Relaxed structures: NaCu3TiSe4

In NaCu3TiSe4, one Na atom in 4 was replaced by Mg, K or Cd. All runs used one cell of 36 atoms, in which the atoms and the lattice relaxed.

NaCu3TiSe4 (P-43m), relaxed in PBE (VASP):
{"group": "P-43m", "cell": {"a": 5.917}, "sites": [["Cu", "3d", 0, 0, 0.5], ["Na", "1b", 0.5, 0.5, 0.5], ["Se", "4e", 0.2334, 0.2334, 0.7666], ["Ti", "1a", 0, 0, 0]]}

Mg substituting for Na in NaCu3TiSe4 (P-43m), 1 in 4, spin-polarized, relaxed in PBE (VASP):
{"group": "I-43m", "cell": {"a": 11.786}, "sites": [["Cu", "24g", 0.0032, 0.2487, 0.7513], ["Mg", "2a", 0, 0, 0], ["Na", "6b", 0, 0, 0.5], ["Se", "8c", 0.1273, 0.1273, 0.1273], ["Se", "24g", 0.1306, 0.3647, 0.3647], ["Ti", "8c", 0.2474, 0.2474, 0.2474]]}

K substituting for Na in NaCu3TiSe4 (P-43m), 1 in 4, relaxed in PBE (VASP):
{"group": "I-43m", "cell": {"a": 11.929}, "sites": [["Cu", "24g", 0.0033, 0.2527, 0.2527], ["K", "2a", 0, 0, 0], ["Na", "6b", 0, 0, 0.5], ["Se", "8c", 0.1407, 0.1407, 0.1407], ["Se", "24g", 0.1308, 0.1308, 0.6358], ["Ti", "8c", 0.2447, 0.2447, 0.7553]]}

Cd substituting for Na in NaCu3TiSe4 (P-43m), 1 in 4, spin-polarized, relaxed in PBE (VASP):
{"group": "I-43m", "cell": {"a": 11.838}, "sites": [["Cd", "2a", 0, 0, 0], ["Cu", "24g", 0.0004, 0.2503, 0.7497], ["Na", "6b", 0, 0, 0.5], ["Se", "8c", 0.1322, 0.1322, 0.1322], ["Se", "24g", 0.1328, 0.3665, 0.3665], ["Ti", "8c", 0.2495, 0.2495, 0.7505]]}
